Relaxed structures: Y2Pt4InGa3

One point defect at a time was put into Y2Pt4InGa3: Y-on-Ga antisite (8-fold site); In-on-Pt antisite (site 2 of 3). The perfect cell has 30 atoms. Its lattice was held, and the atoms relaxed.

A neutral Y-on-Ga antisite (8-fold site) in Y2Pt4InGa3 (P-4m2), 30-atom cell, relaxed in r2SCAN:
{"group": "C222", "cell": {"a": 5.802, "b": 17.407, "c": 11.256}, "sites": [["Ga", "4h", 0, 0.3333, 0.5], ["Ga", "4k", 0.25, 0.25, 0.8762], ["Ga", "8l", 0.2471, 0.0813, 0.1305], ["In", "2c", 0, 0.5, 0.5], ["In", "4h", 0, 0.174, 0.5], ["Pt", "2a", 0, 0, 0], ["Pt", "2b", 0, 0.5, 0], ["Pt", "4g", 0, 0.1654, 0], ["Pt", "4g", 0, 0.3354, 0], ["Pt", "4k", 0.25, 0.25, 0.6624], ["Pt", "8l", 0.2358, 0.4084, 0.3448], ["Y", "2d", 0, 0, 0.5], ["Y", "4k", 0.25, 0.25, 0.235], ["Y", "8l", 0.2476, 0.4145, 0.7669]]}

A neutral Y-on-Ga antisite (8-fold site) in Y2Pt4InGa3 (P-4m2), 30-atom cell, relaxed in PBEsol:
{"group": "C222", "cell": {"a": 5.738, "b": 17.215, "c": 11.306}, "sites": [["Ga", "4h", 0, 0.3335, 0.5], ["Ga", "4k", 0.25, 0.25, 0.8746], ["Ga", "8l", 0.2472, 0.0814, 0.1312], ["In", "2c", 0, 0.5, 0.5], ["In", "4h", 0, 0.1737, 0.5], ["Pt", "2a", 0, 0, 0], ["Pt", "2b", 0, 0.5, 0], ["Pt", "4g", 0, 0.1656, 0], ["Pt", "4g", 0, 0.3352, 0], ["Pt", "4k", 0.25, 0.25, 0.6623], ["Pt", "8l", 0.2358, 0.4086, 0.3441], ["Y", "2d", 0, 0, 0.5], ["Y", "4k", 0.25, 0.25, 0.234], ["Y", "8l", 0.248, 0.4147, 0.7669]]}

A neutral In-on-Pt antisite (site 2 of 3) in Y2Pt4InGa3 (P-4m2), 30-atom cell, relaxed in r2SCAN:
{"group": "C222", "cell": {"a": 5.802, "b": 17.407, "c": 11.256}, "sites": [["Ga", "2d", 0, 0, 0.5], ["Ga", "4h", 0, 0.3332, 0.5], ["Ga", "4k", 0.25, 0.25, 0.8732], ["Ga", "8l", 0.2333, 0.0863, 0.1369], ["In", "2b", 0, 0.5, 0], ["In", "2c", 0, 0.5, 0.5], ["In", "4h", 0, 0.1698, 0.5], ["Pt", "2a", 0, 0, 0], ["Pt", "4g", 0, 0.166, 0], ["Pt", "4g", 0, 0.3354, 0], ["Pt", "4k", 0.25, 0.25, 0.6569], ["Pt", "8l", 0.2465, 0.0845, 0.3509], ["Y", "4k", 0.25, 0.25, 0.2411], ["Y", "8l", 0.2449, 0.4153, 0.7518]]}

A neutral In-on-Pt antisite (site 2 of 3) in Y2Pt4InGa3 (P-4m2), 30-atom cell, relaxed in PBEsol:
{"group": "C222", "cell": {"a": 5.738, "b": 17.215, "c": 11.306}, "sites": [["Ga", "2d", 0, 0, 0.5], ["Ga", "4h", 0, 0.3333, 0.5], ["Ga", "4k", 0.25, 0.25, 0.8712], ["Ga", "8l", 0.2336, 0.0866, 0.1373], ["In", "2b", 0, 0.5, 0], ["In", "2c", 0, 0.5, 0.5], ["In", "4h", 0, 0.1693, 0.5], ["Pt", "2a", 0, 0, 0], ["Pt", "4g", 0, 0.1664, 0], ["Pt", "4g", 0, 0.335, 0], ["Pt", "4k", 0.25, 0.25, 0.6571], ["Pt", "8l", 0.2468, 0.0843, 0.3493], ["Y", "4k", 0.25, 0.25, 0.2415], ["Y", "8l", 0.2449, 0.4155, 0.7527]]}
